Relaxed structures: InCu7O4

In InCu7O4, every In atom was replaced by Li, Na, Ag or Tl. Each began in the structure of InCu7O4, and the atoms and the lattice relaxed within its symmetry.

InCu7O4 (C2/m), relaxed in PBEsol (Quantum ESPRESSO):
{"group": "C2/m", "cell": {"a": 6.301, "b": 5.879, "c": 9.137, "beta": 101.84}, "sites": [["Cu", "2a", 0, 0, 0], ["Cu", "2b", 0, 0.5, 0], ["Cu", "2d", 0, 0.5, 0.5], ["Cu", "8j", 0.217, 0.2562, 0.7775], ["In", "2c", 0, 0, 0.5], ["O", "4i", 0.2183, 0, 0.8928], ["O", "4i", 0.2294, 0.5, 0.6575]]}

LiCu7O4 (C2/m), relaxed in r2SCAN (VASP):
{"group": "C2/m", "cell": {"a": 5.996, "b": 6.015, "c": 8.464, "beta": 90.77}, "sites": [["Cu", "2a", 0, 0, 0], ["Cu", "2b", 0, 0.5, 0], ["Cu", "2d", 0, 0.5, 0.5], ["Cu", "8j", 0.2492, 0.2418, 0.2464], ["Li", "2c", 0, 0, 0.5], ["O", "4i", 0.2452, 0, 0.3785], ["O", "4i", 0.2475, 0, 0.872]]}

NaCu7O4 (C2/m), relaxed in r2SCAN (VASP):
{"group": "C2/m", "cell": {"a": 6.245, "b": 5.983, "c": 8.763, "beta": 94.45}, "sites": [["Cu", "2a", 0, 0, 0], ["Cu", "2b", 0, 0.5, 0], ["Cu", "2d", 0, 0.5, 0.5], ["Cu", "8j", 0.2305, 0.2604, 0.771], ["Na", "2c", 0, 0, 0.5], ["O", "4i", 0.2278, 0.5, 0.6413], ["O", "4i", 0.2373, 0, 0.8845]]}

AgCu7O4 (C2/m), relaxed in r2SCAN (VASP):
{"group": "C2/m", "cell": {"a": 6.305, "b": 5.862, "c": 8.819, "beta": 97.46}, "sites": [["Ag", "2c", 0, 0, 0.5], ["Cu", "2a", 0, 0, 0], ["Cu", "2b", 0, 0.5, 0], ["Cu", "2d", 0, 0.5, 0.5], ["Cu", "8j", 0.229, 0.2508, 0.7632], ["O", "4i", 0.23, 0, 0.8887], ["O", "4i", 0.24, 0.5, 0.6391]]}

AgCu7O4 (C2/m), relaxed in PBEsol (Quantum ESPRESSO):
{"group": "C2/m", "cell": {"a": 6.391, "b": 5.671, "c": 8.777, "beta": 101.03}, "sites": [["Ag", "2c", 0, 0, 0.5], ["Cu", "2a", 0, 0, 0], ["Cu", "2b", 0, 0.5, 0], ["Cu", "2d", 0, 0.5, 0.5], ["Cu", "8j", 0.2305, 0.2506, 0.7626], ["O", "4i", 0.2226, 0, 0.8928], ["O", "4i", 0.2484, 0, 0.3642]]}

TlCu7O4 (C2/m), relaxed in r2SCAN (VASP):
{"group": "C2/m", "cell": {"a": 6.266, "b": 6.03, "c": 9.394, "beta": 101.01}, "sites": [["Cu", "2a", 0, 0, 0], ["Cu", "2b", 0, 0.5, 0], ["Cu", "2d", 0, 0.5, 0.5], ["Cu", "8j", 0.2031, 0.2577, 0.7842], ["O", "4i", 0.1976, 0.5, 0.668], ["O", "4i", 0.219, 0, 0.8919], ["Tl", "2c", 0, 0, 0.5]]}

TlCu7O4 (C2/m), relaxed in PBEsol (Quantum ESPRESSO):
{"group": "C2/m", "cell": {"a": 6.143, "b": 5.942, "c": 9.474, "beta": 102.6}, "sites": [["Cu", "2a", 0, 0, 0], ["Cu", "2b", 0, 0.5, 0], ["Cu", "2d", 0, 0.5, 0.5], ["Cu", "8j", 0.2025, 0.2595, 0.784], ["O", "4i", 0.2059, 0.5, 0.6675], ["O", "4i", 0.2129, 0, 0.8901], ["Tl", "2c", 0, 0, 0.5]]}
